Tetragonal LaCoGe6 from first principles

This crystal was derived from LaCoGa6 (P4/mmm) by replacing Ga by Al, then replacing Al by Ge.

Method
Structure relaxed by r2SCAN in a DFT program. Relaxed separately: the hybrid HSE06, PBEsol and the machine-learned potential PET-OMat-S.

Computing times, on virtual CPUs of a shared AMD EPYC server
Method | k-points | One run
r2SCAN | 8×8×4 | 52 s on 1 CPU
PBEsol | 8×8×4 | 33 s on 1 CPU
r2SCAN+rVV10 | 8×8×4 | 37 s on 1 CPU
HSE06 | 7×7×3 | 48 s on 4 CPUs
PET-OMat-S | n/a | under 1 s on 1 CPU
PBEsol+DMFT (w2dynamics) | 8×8×4 | not given
One run is the wall time to compute the 8-atom cell from scratch, at fixed geometry with those k-points, plus any analysis of its bands, orbitals and charges, which differs between methods. DMFT's k-points and times are for primitive cells, which can have fewer atoms, and one run covers its bands and all the iterations of its loop.

A machine-learned potential finds that this structure, once disturbed, distorts and gains at least 42 meV per atom. The properties listed below are for a state with no moment on Co. HSE06 tends to make a metal's bands too wide and its moments too large, so a GGA is often nearer to measurement. The density of states is a broadened average over interpolated bands, and can be 20% or more from the value at the Fermi level itself.

Structure
The crystal is tetragonal, P4/mmm (No. 123), with a = 4.233 Å, c = 8.604 Å. Its sites are Co 1b (0, 0, 1/2); Ge 2h (1/2, 1/2, 0.155), 4i (0, 1/2, 0.346); La 1a (0, 0, 0).

Stability
At 0 K, PBEsol finds it unstable against strain.

Properties
Formation energy (eV/atom): r2SCAN gives −0.084, HSE06 gives −0.049, PBEsol gives −0.224, PET-OMat-S gives −0.199
Volume per atom (Å³): r2SCAN gives 19.27, HSE06 gives 19.28, PBEsol gives 18.84, PET-OMat-S gives 19.66
Density of states at E_F (states/eV per atom): r2SCAN gives 0.54, HSE06 gives 0.45, PBEsol gives 0.60
Highest phonon at Γ (cm⁻¹): HSE06 gives 216, PBEsol gives 219, PET-OMat-S gives 214

It has no band gap in r2SCAN. It has none in HSE06 either. With 11×11×6 k-points in place of 8×8×4, r2SCAN gives a density of states at E_F of 0.60 states/eV per atom. Dynamical mean-field theory (PBEsol+DMFT in w2dynamics; U = 7.3 eV and J = 0.88 eV on Co d; no 4f states) describes the paramagnet at 600 K. Such results depend on U and J. The paramagnet is a Fermi liquid. It has a mass enhancement of 1.1 and no large unscreened d moment.